Relaxed structures: Pt2Cu3

One point defect at a time was put into Pt2Cu3: Pt-on-Cu antisite (site 1 of 6); Cu-on-Pt antisite (site 1 of 4); N interstitial. The perfect cell has 30 atoms. Its lattice was held, and the atoms relaxed.

Pt2Cu3 (Pm), relaxed in r2SCAN:
{"group": "Pm", "cell": {"a": 6.44, "b": 2.705, "c": 7.798, "beta": 104.38}, "sites": [["Cu", "1a", 0.6077, 0, 0.8107], ["Cu", "1a", 0.8034, 0, 0.4219], ["Cu", "1b", 0.3214, 0.5, 0.9175], ["Cu", "1b", 0.5131, 0.5, 0.5197], ["Cu", "1b", 0.7093, 0.5, 0.1071], ["Cu", "1b", 0.8918, 0.5, 0.7063], ["Pt", "1a", 0.0003, 0, 0.9985], ["Pt", "1a", 0.2096, 0, 0.6279], ["Pt", "1a", 0.4267, 0, 0.2151], ["Pt", "1b", 0.0994, 0.5, 0.3162]]}

Pt2Cu3 (Pm), relaxed in PBEsol:
{"group": "Pm", "cell": {"a": 6.415, "b": 2.691, "c": 7.744, "beta": 104.21}, "sites": [["Cu", "1a", 0.6078, 0, 0.8114], ["Cu", "1a", 0.8027, 0, 0.4207], ["Cu", "1b", 0.3224, 0.5, 0.9177], ["Cu", "1b", 0.5122, 0.5, 0.5199], ["Cu", "1b", 0.7104, 0.5, 0.1079], ["Cu", "1b", 0.891, 0.5, 0.7057], ["Pt", "1a", 0.0021, 0, 0.9984], ["Pt", "1a", 0.2083, 0, 0.6278], ["Pt", "1a", 0.4257, 0, 0.2154], ["Pt", "1b", 0.1002, 0.5, 0.316]]}

A neutral Pt-on-Cu antisite (site 1 of 6) in Pt2Cu3 (Pm), 30-atom cell, relaxed in r2SCAN:
30
Lattice="-6.4401 0 -0.0239 1.9642 0 -7.5466 0 -8.1157 0" pbc="T T T"
Pt 1.95 -5.403 -7.546
Pt 1.95 -2.713 -7.546
Cu -0.255 -6.735 -6.928
Cu -0.27 -4.058 -6.929
Cu -0.255 -1.38 -6.928
Cu -2.321 -5.384 -6.138
Cu -2.321 -2.732 -6.138
Pt -2.324 0 -6.125
Cu -4.354 -4.058 -5.354
Cu -4.369 -6.723 -5.348
Cu -4.369 -1.393 -5.348
Pt -0.108 -5.402 -4.735
Pt -0.108 -2.714 -4.735
Pt -0.045 0 -4.723
Cu -2.28 -6.737 -3.912
Cu -2.285 -4.058 -3.934
Cu -2.28 -1.378 -3.912
Cu -4.346 -5.401 -3.194
Cu -4.346 -2.715 -3.194
Cu -4.336 0 -3.199
Pt -0.018 -6.762 -2.392
Pt -0.022 -4.058 -2.388
Pt -0.018 -1.354 -2.392
Pt -2.324 -5.408 -1.637
Pt -2.324 -2.708 -1.637
Pt -2.326 0 -1.636
Cu -4.368 -6.751 -0.852
Cu -4.368 -1.365 -0.852
Cu -4.358 -4.058 -0.829
Pt -0.067 0 -0.013

A neutral Pt-on-Cu antisite (site 1 of 6) in Pt2Cu3 (Pm), 30-atom cell, relaxed in PBEsol:
30
Lattice="-6.4145 0 -0.0355 1.9425 0 -7.4961 0 -8.0733 0" pbc="T T T"
Pt 1.92 -5.375 -7.494
Pt 1.92 -2.698 -7.494
Cu -0.27 -6.699 -6.888
Cu -0.286 -4.037 -6.887
Cu -0.27 -1.374 -6.888
Cu -2.322 -5.358 -6.108
Cu -2.322 -2.715 -6.108
Pt -2.325 0 -6.098
Cu -4.359 -6.689 -5.318
Cu -4.344 -4.037 -5.324
Cu -4.359 -1.384 -5.318
Pt -0.112 -5.374 -4.703
Pt -0.112 -2.699 -4.703
Pt -0.055 0 -4.694
Cu -2.273 -6.705 -3.894
Cu -2.279 -4.037 -3.915
Cu -2.273 -1.369 -3.894
Cu -4.333 -5.373 -3.174
Cu -4.333 -2.7 -3.174
Cu -4.324 0 -3.181
Pt -0.028 -6.727 -2.376
Pt -0.031 -4.037 -2.372
Pt -0.028 -1.346 -2.376
Pt -2.31 -5.379 -1.632
Pt -2.31 -2.694 -1.632
Pt -2.314 0 -1.629
Cu -4.356 -6.714 -0.861
Cu -4.356 -1.359 -0.861
Cu -4.346 -4.037 -0.838
Pt -0.071 0 -0.011

A neutral Cu-on-Pt antisite (site 1 of 4) in Pt2Cu3 (Pm), 30-atom cell, relaxed in r2SCAN:
30
Lattice="-6.4401 0 -0.0239 1.9642 0 -7.5466 0 -8.1157 0" pbc="T T T"
Pt -4.479 -5.456 -7.555
Pt -4.479 -2.66 -7.555
Cu -0.253 -6.783 -6.931
Cu -0.256 -4.058 -6.931
Cu -0.253 -1.332 -6.931
Cu -2.322 -5.424 -6.135
Cu -2.322 -2.692 -6.135
Cu -2.347 0 -6.149
Cu -4.365 -6.802 -5.38
Cu -4.351 -4.058 -5.364
Cu -4.365 -1.314 -5.38
Pt -0.106 -5.415 -4.751
Pt -0.106 -2.701 -4.751
Pt -0.119 0 -4.733
Cu -2.289 -6.763 -3.936
Cu -2.276 -4.058 -3.931
Cu -2.289 -1.352 -3.936
Cu -4.347 -5.409 -3.203
Cu -4.347 -2.706 -3.203
Cu -4.342 0 -3.193
Pt -0.016 -6.773 -2.371
Pt -0.023 -4.058 -2.38
Pt -0.016 -1.343 -2.371
Pt -2.322 -5.417 -1.626
Pt -2.322 -2.699 -1.626
Pt -2.305 0 -1.609
Cu -4.371 -6.794 -0.813
Cu -4.362 -4.058 -0.82
Cu -4.371 -1.322 -0.813
Cu -0.024 0 -0.026

A neutral Cu-on-Pt antisite (site 1 of 4) in Pt2Cu3 (Pm), 30-atom cell, relaxed in PBEsol:
30
Lattice="-6.4145 0 -0.0355 1.9425 0 -7.4961 0 -8.0733 0" pbc="T T T"
Pt 1.929 -5.423 -7.48
Pt 1.929 -2.65 -7.48
Cu -0.267 -6.75 -6.889
Cu -0.274 -4.037 -6.889
Cu -0.267 -1.324 -6.889
Cu -2.322 -5.395 -6.107
Cu -2.322 -2.679 -6.107
Cu -2.346 0 -6.119
Cu -4.354 -6.766 -5.351
Cu -4.354 -1.308 -5.351
Cu -4.339 -4.037 -5.333
Pt -0.108 -5.387 -4.719
Pt -0.108 -2.687 -4.719
Pt -0.123 0 -4.7
Cu -2.282 -6.727 -3.918
Cu -2.268 -4.037 -3.912
Cu -2.282 -1.347 -3.918
Cu -4.334 -5.383 -3.182
Cu -4.334 -2.691 -3.182
Cu -4.33 0 -3.174
Pt -0.027 -6.737 -2.356
Pt -0.032 -4.037 -2.365
Pt -0.027 -1.336 -2.356
Pt -2.308 -5.388 -1.621
Pt -2.308 -2.685 -1.621
Pt -2.295 0 -1.608
Cu -4.36 -6.755 -0.823
Cu -4.35 -4.037 -0.83
Cu -4.36 -1.318 -0.823
Cu -0.031 0 -0.023

A neutral N interstitial in Pt2Cu3 (Pm), 30-atom cell, relaxed in r2SCAN:
31
Lattice="-6.4401 0 -0.0239 1.9642 0 -7.5466 0 -8.1157 0" pbc="T T T"
Pt -4.426 -5.42 -7.543
Cu -0.211 -6.741 -6.95
Cu -0.211 -4.099 -6.95
Cu -0.165 -1.362 -7.03
Cu -2.346 -7.983 -6.171
Cu -2.346 -2.857 -6.171
Cu -2.277 -5.42 -6.138
N -1.297 -1.362 -5.5
Cu -4.354 -1.362 -5.362
Cu -4.337 -6.751 -5.341
Cu -4.337 -4.088 -5.341
Pt -0.074 -8.062 -4.71
Pt -0.079 -5.42 -4.743
Pt -0.074 -2.778 -4.71
Cu -2.269 -6.723 -3.92
Cu -2.269 -4.117 -3.92
Cu -2.341 -1.362 -3.86
Cu -4.333 -8.097 -3.201
Cu -4.315 -5.42 -3.185
Cu -4.333 -2.743 -3.201
Pt 0.025 -6.763 -2.368
Pt 0.025 -4.076 -2.368
Pt 0.024 -1.362 -2.353
Pt -2.295 -8.111 -1.661
Pt -2.295 -2.728 -1.661
Pt -2.273 -5.42 -1.635
Cu -4.319 -1.362 -0.865
Cu -4.313 -6.755 -0.845
Cu -4.313 -4.085 -0.845
Pt -6.407 -2.721 -0.025
Pt -6.407 -0.003 -0.025

A neutral N interstitial in Pt2Cu3 (Pm), 30-atom cell, relaxed in PBEsol:
31
Lattice="-6.4145 0 -0.0355 1.9425 0 -7.4961 0 -8.0733 0" pbc="T T T"
Pt -4.436 -5.392 -7.507
Cu -0.191 -1.355 -6.985
Cu -0.232 -6.707 -6.908
Cu -0.232 -4.076 -6.908
Cu -2.344 -7.955 -6.146
Cu -2.28 -5.392 -6.111
Cu -2.344 -2.828 -6.146
N -1.299 -1.355 -5.454
Cu -4.322 -6.716 -5.314
Cu -4.322 -4.067 -5.314
Cu -4.333 -1.355 -5.332
Pt -0.069 -8.023 -4.685
Pt -0.08 -5.392 -4.713
Pt -0.069 -2.76 -4.685
Cu -2.258 -6.693 -3.905
Cu -2.258 -4.09 -3.905
Cu -2.333 -1.355 -3.835
Cu -4.319 -8.054 -3.179
Cu -4.303 -5.392 -3.168
Cu -4.319 -2.729 -3.179
Pt 0.011 -6.729 -2.354
Pt 0.011 -4.054 -2.354
Pt 0.015 -1.355 -2.338
Pt -2.283 -8.068 -1.652
Pt -2.283 -2.715 -1.652
Pt -2.265 -5.392 -1.633
Cu -4.305 -6.72 -0.854
Cu -4.305 -4.063 -0.854
Cu -4.309 -1.355 -0.865
Pt -6.393 -2.707 -0.036
Pt -6.393 -0.003 -0.036
